Tetragonal VTa2B2 from first principles

This crystal was built from VMo2B2 (P4/mbm) by replacing Mo by Ta.

Method
r2SCAN: meta-GGA DFT (our DFT code), gave the structure
HSE06: hybrid DFT (our DFT code), relaxed for itself
PBEsol: plane-wave DFT (our DFT code), relaxed for itself

Computing times, on virtual CPUs of a shared AMD EPYC server
Method | k-points | One run
r2SCAN (our DFT code) | 5×5×9 | 25 s on 1 CPU
PBEsol (our DFT code) | 5×5×9 | 19 s on 1 CPU
r2SCAN-L (VASP) | 5×5×9 | not given
SCAN (VASP) | 5×5×9 | not given
HSE06 (our DFT code) | 5×5×9 | 33 s on 4 CPUs
HISS+SOC (our DFT code) | 5×5×9 | 2.7 min on 12 CPUs
One run is the wall time to compute the 10-atom cell from scratch, at fixed geometry with those k-points, plus any analysis of its bands, orbitals and charges, which differs between methods.

The resistivity is only the part that phonons cause in a perfect, ordered crystal, by the Boltzmann equation with harmonic phonons and no thermal expansion. In tests, half of 74 compounds measured 1.1 to 2 times r2SCAN's value, or 1.2 to 2.1 times PBEsol's, in part from their defects. A quarter measured more, carbides often several times as much, and a few about a third less than was computed. Spin-orbit coupling is left out, and can matter with Ta: in tests with Ta, W, Re, Ir and Pt, leaving it out put the resistivity 4 to 36% low. The mean over directions is the inverse of the mean conductivity, and is near a polycrystal's value. HSE06 tends to make a metal's bands too wide and its moments too large, so a GGA is often nearer to measurement.

Structure
The crystal is tetragonal (P4/mbm). Its primitive cell in POSCAR format:
VTa2B2
1.0
5.9944 0 0
0 5.9944 0
0 0 3.2348
B V Ta
4 2 4
Direct
0.3902 0.8902 0
0.6098 0.1098 0
0.1098 0.3902 0
0.8902 0.6098 0
0 0 0
0.5 0.5 0
0.1805 0.6805 0.5
0.8195 0.3195 0.5
0.3195 0.1805 0.5
0.6805 0.8195 0.5

Properties
Formation energy (eV/atom): r2SCAN gives −0.820, HSE06 gives −0.896, PBEsol gives −0.794
Volume per atom (Å³): r2SCAN gives 11.62, HSE06 gives 11.57, PBEsol gives 11.46
Resistivity from phonons at 300 K (mean over directions), in μΩ cm: r2SCAN gives 9.6, PBEsol gives 8.8
Bulk modulus (GPa): PBEsol gives 281

It has no band gap in r2SCAN, and the states at the Fermi level are mainly V d and Ta d. It has none in HSE06 or HISS+SOC either.

Stability
At 0 K, r2SCAN finds no imaginary vibration in a supercell of 160 atoms.